Relaxed structures: Nb3Au

The amount of Zr in Nb3Au was varied, by putting it in place of one Au atom in cells of 64, 32 and 16 atoms. In each cell the atoms and the lattice relaxed.

Nb3Au (Pm-3n), relaxed in vdW-DF-cx (VASP):
{"group": "Pm-3n", "cell": {"a": 5.18}, "sites": [["Au", "2a", 0, 0, 0], ["Nb", "6c", 0, 0.5, 0.25]]}

Nb3Au (Pm-3n), relaxed in revTPSS (VASP):
{"group": "Pm-3n", "cell": {"a": 5.208}, "sites": [["Au", "2a", 0, 0, 0], ["Nb", "6c", 0, 0.5, 0.25]]}

Nb3Au (Pm-3n), relaxed in BLYP (SIESTA):
{"group": "Pm-3n", "cell": {"a": 5.311}, "sites": [["Au", "2a", 0, 0, 0], ["Nb", "6c", 0, 0.5, 0.25]]}

Zr substituting for Au in Nb3Au (Pm-3n), 6.25% Zr, relaxed in r2SCAN (our DFT code):
{"group": "Pm-3", "cell": {"a": 10.451}, "sites": [["Au", "1b", 0.5, 0.5, 0.5], ["Au", "3c", 0, 0.5, 0.5], ["Au", "3d", 0, 0, 0.5], ["Au", "8i", 0.2503, 0.2503, 0.2503], ["Nb", "12j", 0, 0.2501, 0.377], ["Nb", "12j", 0, 0.253, 0.126], ["Nb", "12k", 0.1255, 0.5, 0.2497], ["Nb", "12k", 0.2498, 0.3756, 0.5], ["Zr", "1a", 0, 0, 0]]}

Zr substituting for Au in Nb3Au (Pm-3n), 6.25% Zr, relaxed in PBEsol (our DFT code):
{"group": "Pm-3", "cell": {"a": 10.367}, "sites": [["Au", "1b", 0.5, 0.5, 0.5], ["Au", "3c", 0, 0.5, 0.5], ["Au", "3d", 0, 0, 0.5], ["Au", "8i", 0.2502, 0.2502, 0.2502], ["Nb", "12j", 0, 0.2501, 0.3766], ["Nb", "12j", 0, 0.2535, 0.1256], ["Nb", "12k", 0.1255, 0.5, 0.2497], ["Nb", "12k", 0.2498, 0.3754, 0.5], ["Zr", "1a", 0, 0, 0]]}

Zr substituting for Au in Nb3Au (Pm-3n), 6.25% Zr, relaxed in HSE06 (our DFT code):
{"group": "Pm-3", "cell": {"a": 10.419}, "sites": [["Au", "1b", 0.5, 0.5, 0.5], ["Au", "3c", 0, 0.5, 0.5], ["Au", "3d", 0, 0, 0.5], ["Au", "8i", 0.2508, 0.2508, 0.2508], ["Nb", "12j", 0, 0.2495, 0.3776], ["Nb", "12j", 0, 0.2527, 0.1263], ["Nb", "12k", 0.1258, 0.5, 0.2496], ["Nb", "12k", 0.2491, 0.376, 0.5], ["Zr", "1a", 0, 0, 0]]}

Zr substituting for Au in Nb3Au (Pm-3n), 12.5% Zr, relaxed in r2SCAN (our DFT code):
{"group": "Im-3", "cell": {"a": 10.471}, "sites": [["Au", "6b", 0, 0, 0.5], ["Au", "8c", 0.25, 0.25, 0.25], ["Nb", "24g", 0, 0.1258, 0.2524], ["Nb", "24g", 0, 0.3767, 0.2515], ["Zr", "2a", 0, 0, 0]]}

Zr substituting for Au in Nb3Au (Pm-3n), 12.5% Zr, relaxed in PBEsol (our DFT code):
{"group": "Im-3", "cell": {"a": 10.386}, "sites": [["Au", "6b", 0, 0, 0.5], ["Au", "8c", 0.25, 0.25, 0.25], ["Nb", "24g", 0, 0.1255, 0.2528], ["Nb", "24g", 0, 0.3764, 0.2512], ["Zr", "2a", 0, 0, 0]]}

Zr substituting for Au in Nb3Au (Pm-3n), 12.5% Zr, relaxed in HSE06 (our DFT code):
{"group": "Im-3", "cell": {"a": 10.44}, "sites": [["Au", "6b", 0, 0, 0.5], ["Au", "8c", 0.25, 0.25, 0.25], ["Nb", "24g", 0, 0.1262, 0.2519], ["Nb", "24g", 0, 0.3768, 0.2519], ["Zr", "2a", 0, 0, 0]]}

Zr substituting for Au in Nb3Au (Pm-3n), 25% Zr, relaxed in r2SCAN (our DFT code):
{"group": "Fm-3", "cell": {"a": 10.505}, "sites": [["Au", "4b", 0, 0, 0.5], ["Au", "8c", 0.25, 0.25, 0.25], ["Nb", "48h", 0, 0.1245, 0.2509], ["Zr", "4a", 0, 0, 0]]}

Zr substituting for Au in Nb3Au (Pm-3n), 25% Zr, relaxed in PBEsol (our DFT code):
{"group": "Fm-3", "cell": {"a": 10.414}, "sites": [["Au", "4b", 0, 0, 0.5], ["Au", "8c", 0.25, 0.25, 0.25], ["Nb", "48h", 0, 0.1245, 0.252], ["Zr", "4a", 0, 0, 0]]}

Zr substituting for Au in Nb3Au (Pm-3n), 25% Zr, relaxed in vdW-DF-cx (VASP):
{"group": "Fm-3", "cell": {"a": 10.424}, "sites": [["Au", "4b", 0, 0, 0.5], ["Au", "8c", 0.25, 0.25, 0.25], ["Nb", "48h", 0, 0.1245, 0.2519], ["Zr", "4a", 0, 0, 0]]}

Zr substituting for Au in Nb3Au (Pm-3n), 25% Zr, relaxed in revTPSS (VASP):
{"group": "Fm-3", "cell": {"a": 10.482}, "sites": [["Au", "4b", 0, 0, 0.5], ["Au", "8c", 0.25, 0.25, 0.25], ["Nb", "48h", 0, 0.1247, 0.2519], ["Zr", "4a", 0, 0, 0]]}

Zr substituting for Au in Nb3Au (Pm-3n), 25% Zr, relaxed in HSE06 (our DFT code):
{"group": "Fm-3", "cell": {"a": 10.477}, "sites": [["Au", "4b", 0, 0, 0.5], ["Au", "8c", 0.25, 0.25, 0.25], ["Nb", "48h", 0, 0.1247, 0.2489], ["Zr", "4a", 0, 0, 0]]}

Zr substituting for Au in Nb3Au (Pm-3n), 25% Zr, relaxed in BLYP (SIESTA):
{"group": "Fm-3", "cell": {"a": 10.686}, "sites": [["Au", "4b", 0, 0, 0.5], ["Au", "8c", 0.25, 0.25, 0.25], ["Nb", "48h", 0, 0.1242, 0.2507], ["Zr", "4a", 0, 0, 0]]}
